Computed properties of Ta2NiPdAl2 (C2/m)

Ta2NiPdAl2 was derived from ZrCuAl (Imma) by replacing 50% of the Cu by Pd in an ordered pattern, then replacing Zr by Ta, then replacing Cu by Ni.

Method
r2SCAN: meta-GGA DFT, gave the structure
HSE06: hybrid DFT, relaxed for itself
PBEsol: plane-wave DFT, relaxed for itself
SevenNet-l3i5: machine-learned potential, relaxed for itself

Computing times, on virtual CPUs of a shared AMD EPYC server
Method | k-points | One run
r2SCAN | 9×9×9 | 1.7 min on 1 CPU
PBEsol | 9×9×9 | 60 s on 1 CPU
r2SCAN+rVV10 | 9×9×9 | 58 s on 1 CPU
HSE06 | 7×7×7 | 54 s on 4 CPUs
SevenNet-l3i5 | n/a | under 1 s on 1 CPU
One run is the wall time to compute the 6-atom cell from scratch, at fixed geometry with those k-points, plus any analysis of its bands, orbitals and charges, which differs between methods.

The properties listed below are for a state with no moment on Ni. HSE06 tends to make a metal's bands too wide and its moments too large, so a GGA is often nearer to measurement. The density of states is a broadened average over interpolated bands, and can be 20% or more from the value at the Fermi level itself.

Structure
The crystal is monoclinic, C2/m (No. 12), with a = 8.517 Å, b = 5.068 Å, c = 4.969 Å, β = 125.0°. Its sites are Al 4e (1/4, 1/4, 0); Pd 2c (0, 0, 1/2); Ni 2a (0, 0, 0); Ta 4i (0.621, 0, 0.369).

Properties
Property | r2SCAN | HSE06 | PBEsol | SevenNet-l3i5
Formation energy (eV/atom) | −0.488 | −0.512 | −0.468 | −0.481
Volume per atom (Å³) | 14.64 | 14.61 | 14.47 | 15.11
Bulk modulus (GPa) | n/a | n/a | 202 | 182
Density of states at E_F (states/eV per atom) | 0.72 | 0.53 | 0.78 | n/a
Shear modulus (GPa) | n/a | n/a | 119 | 68
Debye temperature from elasticity (K) | n/a | n/a | 444 | 341
Highest phonon at Γ (cm⁻¹) | 513 | 506 | 512 | 488

It has no band gap in r2SCAN, and the states at the Fermi level are mainly Ta d. It has none in HSE06 either.

Stability
At 0 K, r2SCAN finds no imaginary vibration at the zone centre, though SevenNet-l3i5 finds it unstable, with imaginary vibration at the zone centre (down to 26i cm⁻¹).